Relaxed structures: CoFe

The Fe and Co atoms of CoFe were arranged in different patterns on the sites that they share. All patterns used one cell of 8 atoms, and the atoms and the lattice relaxed.

CoFe (Imma), spin-polarized, relaxed in PBE:
{"group": "Imma", "cell": {"a": 4.967, "b": 7.394, "c": 4.969}, "sites": [["Co", "4b", 0, 0, 0.5], ["Co", "4d", 0.25, 0.25, 0.75], ["Fe", "4a", 0, 0, 0], ["Fe", "4c", 0.25, 0.25, 0.25]]}

CoFe (Fd-3m), spin-polarized, relaxed in PBE:
{"group": "Fd-3m", "origin": 2, "cell": {"a": 7.144}, "sites": [["Co", "16c", 0, 0, 0], ["Fe", "16d", 0, 0, 0.5]]}
